Relaxed structures: Fe2Ni3Ag

In Fe2Ni3Ag, every Fe atom was replaced by Mn or Ru. Each began in the structure of Fe2Ni3Ag, and the atoms and the lattice relaxed within its symmetry.

Fe2Ni3Ag (P4/mmm), spin-polarized, relaxed in LDA (VASP):
{"group": "P4/mmm", "cell": {"a": 2.529, "c": 10.589}, "sites": [["Ag", "1b", 0, 0, 0.5], ["Fe", "2g", 0, 0, 0.1586], ["Ni", "1c", 0.5, 0.5, 0], ["Ni", "2h", 0.5, 0.5, 0.3114]]}

Fe2Ni3Ag (P4/mmm), spin-polarized, relaxed in MS1 (VASP):
{"group": "P4/mmm", "cell": {"a": 2.576, "c": 10.817}, "sites": [["Ag", "1b", 0, 0, 0.5], ["Fe", "2g", 0, 0, 0.1585], ["Ni", "1c", 0.5, 0.5, 0], ["Ni", "2h", 0.5, 0.5, 0.3132]]}

Mn2Ni3Ag (P4/mmm), spin-polarized, relaxed in MS1 (VASP):
{"group": "P4/mmm", "cell": {"a": 2.919, "c": 8.921}, "sites": [["Ag", "1b", 0, 0, 0.5], ["Mn", "2g", 0, 0, 0.1632], ["Ni", "1c", 0.5, 0.5, 0], ["Ni", "2h", 0.5, 0.5, 0.3102]]}

Ru2Ni3Ag (P4/mmm), relaxed in LDA (VASP):
{"group": "P4/mmm", "cell": {"a": 2.589, "c": 10.839}, "sites": [["Ag", "1b", 0, 0, 0.5], ["Ni", "1c", 0.5, 0.5, 0], ["Ni", "2h", 0.5, 0.5, 0.3199], ["Ru", "2g", 0, 0, 0.1641]]}

Ru2Ni3Ag (P4/mmm), relaxed in MS1 (VASP):
{"group": "P4/mmm", "cell": {"a": 2.619, "c": 10.923}, "sites": [["Ag", "1b", 0, 0, 0.5], ["Ni", "1c", 0.5, 0.5, 0], ["Ni", "2h", 0.5, 0.5, 0.3181], ["Ru", "2g", 0, 0, 0.1631]]}

Ru2Ni3Ag (P4/mmm), relaxed in HSE12s (our DFT code):
{"group": "P4/mmm", "cell": {"a": 2.606, "c": 11.004}, "sites": [["Ag", "1b", 0, 0, 0.5], ["Ni", "1c", 0.5, 0.5, 0], ["Ni", "2h", 0.5, 0.5, 0.315], ["Ru", "2g", 0, 0, 0.1623]]}

Ru2Ni3Ag (P4/mmm), held on the lattice of Fe2Ni3Ag, relaxed in PBEsol (our DFT code):
{"group": "P4/mmm", "cell": {"a": 2.562, "c": 10.709}, "sites": [["Ag", "1b", 0, 0, 0.5], ["Ni", "1c", 0.5, 0.5, 0], ["Ni", "2h", 0.5, 0.5, 0.3219], ["Ru", "2g", 0, 0, 0.1647]]}

Ru2Ni3Ag (P4/mmm), held on the lattice of Fe2Ni3Ag, relaxed in r2SCAN (our DFT code) (doubtful: it relaxed to a cell whose proportions differ from the given one's by over 8%):
{"group": "P4/mmm", "cell": {"a": 2.693, "c": 10.133}, "sites": [["Ag", "1b", 0, 0, 0.5], ["Ni", "1c", 0.5, 0.5, 0], ["Ni", "2h", 0.5, 0.5, 0.3198], ["Ru", "2g", 0, 0, 0.1631]]}

Ru2Ni3Ag (P4/mmm), held on the lattice of Fe2Ni3Ag, relaxed in MS1 (VASP):
{"group": "P4/mmm", "cell": {"a": 2.577, "c": 10.815}, "sites": [["Ag", "1b", 0, 0, 0.5], ["Ni", "1c", 0.5, 0.5, 0], ["Ni", "2h", 0.5, 0.5, 0.3207], ["Ru", "2g", 0, 0, 0.164]]}
